Relaxed structures: Pb3S2Se

In Pb3S2Se, every Pb atom was replaced by Ge, Cd or Sn. Each began in the structure of Pb3S2Se, and the atoms and the lattice relaxed within its symmetry.

Pb3S2Se (I4/mmm), relaxed in LAK (VASP):
{"group": "I4/mmm", "cell": {"a": 4.37, "c": 18.521}, "sites": [["Pb", "2b", 0, 0, 0.5], ["Pb", "4e", 0, 0, 0.1704], ["S", "4e", 0, 0, 0.3325], ["Se", "2a", 0, 0, 0]]}

Pb3S2Se (I4/mmm), relaxed in LDA (CP2K):
{"group": "I4/mmm", "cell": {"a": 4.157, "c": 17.619}, "sites": [["Pb", "2a", 0, 0, 0], ["Pb", "4e", 0, 0, 0.3302], ["S", "4e", 0, 0, 0.1665], ["Se", "2b", 0, 0, 0.5]]}

Ge3S2Se (I4/mmm), unstable to distortion according to a learned potential, relaxed in PBEsol (GPAW):
{"group": "I4/mmm", "cell": {"a": 3.83, "c": 16.222}, "sites": [["Ge", "2b", 0, 0, 0.5], ["Ge", "4e", 0, 0, 0.1709], ["S", "4e", 0, 0, 0.3327], ["Se", "2a", 0, 0, 0]]}

Ge3S2Se (I4/mmm), unstable to distortion according to a learned potential, relaxed in LAK (VASP):
{"group": "I4/mmm", "cell": {"a": 3.962, "c": 16.928}, "sites": [["Ge", "2a", 0, 0, 0], ["Ge", "4e", 0, 0, 0.3255], ["S", "4e", 0, 0, 0.172], ["Se", "2b", 0, 0, 0.5]]}

Ge3S2Se (I4/mmm), unstable to distortion according to a learned potential, relaxed in LDA (CP2K):
{"group": "I4/mmm", "cell": {"a": 3.801, "c": 16.104}, "sites": [["Ge", "2b", 0, 0, 0.5], ["Ge", "4e", 0, 0, 0.1708], ["S", "4e", 0, 0, 0.3326], ["Se", "2a", 0, 0, 0]]}

Cd3S2Se (I4/mmm), relaxed in PBEsol (GPAW):
{"group": "I4/mmm", "cell": {"a": 3.872, "c": 16.401}, "sites": [["Cd", "2b", 0, 0, 0.5], ["Cd", "4e", 0, 0, 0.171], ["S", "4e", 0, 0, 0.3326], ["Se", "2a", 0, 0, 0]]}

Cd3S2Se (I4/mmm), relaxed in LDA (CP2K):
{"group": "I4/mmm", "cell": {"a": 3.86, "c": 16.365}, "sites": [["Cd", "2a", 0, 0, 0], ["Cd", "4e", 0, 0, 0.3294], ["S", "4e", 0, 0, 0.1673], ["Se", "2b", 0, 0, 0.5]]}

Sn3S2Se (I4/mmm), unstable to distortion according to a learned potential, relaxed in PBEsol (GPAW):
{"group": "I4/mmm", "cell": {"a": 4.108, "c": 17.413}, "sites": [["S", "4e", 0, 0, 0.3333], ["Se", "2a", 0, 0, 0], ["Sn", "2b", 0, 0, 0.5], ["Sn", "4e", 0, 0, 0.1703]]}

Sn3S2Se (I4/mmm), unstable to distortion according to a learned potential, relaxed in LDA (CP2K):
{"group": "I4/mmm", "cell": {"a": 4.08, "c": 17.294}, "sites": [["S", "4e", 0, 0, 0.1667], ["Se", "2b", 0, 0, 0.5], ["Sn", "2a", 0, 0, 0], ["Sn", "4e", 0, 0, 0.3299]]}

Sn3S2Se (I4/mmm), held on the lattice of Pb3S2Se, relaxed in PBEsol (GPAW):
{"group": "I4/mmm", "cell": {"a": 4.218, "c": 17.879}, "sites": [["S", "4e", 0, 0, 0.332], ["Se", "2a", 0, 0, 0], ["Sn", "2b", 0, 0, 0.5], ["Sn", "4e", 0, 0, 0.1709]]}

Sn3S2Se (I4/mmm), held on the lattice of Pb3S2Se, relaxed in LDA (CP2K):
{"group": "I4/mmm", "cell": {"a": 4.157, "c": 17.621}, "sites": [["S", "4e", 0, 0, 0.3326], ["Se", "2a", 0, 0, 0], ["Sn", "2b", 0, 0, 0.5], ["Sn", "4e", 0, 0, 0.1703]]}
